La2Fe3ZnSb4 (P-4m2)

La2Fe3ZnSb4 was derived from La2Ni3ZnSb4 (P-4m2) by replacing Ni by Fe.

Structure relaxed by PBEsol in the program VASP. Relaxed separately: the machine-learned potential MACE-MPA-0.

Computing times, on virtual CPUs of a shared AMD EPYC server
Method | k-points | One run
PBEsol (VASP) | 7×7×3 | not given
MACE-MPA-0 | n/a | under 1 s on 1 CPU
PBEsol+DMFT (w2dynamics) | 8×8×4 | 18 min on 8 CPUs
One run is the wall time to compute the 10-atom cell from scratch, at fixed geometry with those k-points, plus any analysis of its bands, orbitals and charges, which differs between methods. DMFT's k-points and times are for primitive cells, which can have fewer atoms, and one run covers its bands and all the iterations of its loop.

The density of states is a broadened average over interpolated bands, and can be 20% or more from the value at the Fermi level itself. The spins were started parallel, and another order may lie lower.

The crystal is tetragonal (P-4m2). Its primitive cell in extended XYZ format, in Å:
10
Lattice="3.1417 0 3.1417 3.1417 0 -3.1417 0 10.3409 0" pbc="T T T"
Fe 0 0 0
Fe 1.571 6.355 -1.571
Fe 1.571 3.986 1.571
Zn 3.142 0 0
Sb 3.142 5.17 0
Sb 0 5.17 0
Sb 1.571 8.813 -1.571
Sb 1.571 1.527 1.571
La 1.571 2.701 -1.571
La 1.571 7.639 1.571

At 0 K, MACE-MPA-0 finds it unstable, with imaginary vibration at the zone centre (down to 37i cm⁻¹).

Formation energy (eV/atom): PBEsol gives −0.389, MACE-MPA-0 gives −0.365
Spin moment per atom (μB): PBEsol gives 0.23
Volume per atom (Å³): PBEsol gives 20.41, MACE-MPA-0 gives 21.49
Density of states at E_F (states/eV per atom): PBEsol gives 0.89

It has no band gap in PBEsol, and the states at the Fermi level are mainly Fe d. Dynamical mean-field theory (PBEsol+DMFT in w2dynamics; U = 6.6 eV and J = 0.82 eV on Fe d; a static U of 2 eV on Sb p; no 4f states) describes the paramagnet at 600 K. Such results depend on U and J, and some true Mott insulators stay metals. The paramagnet is a metal whose carriers scatter strongly off the large moments of Fe, so no mass enhancement is given. It has unscreened d moments of up to 2.3 μB.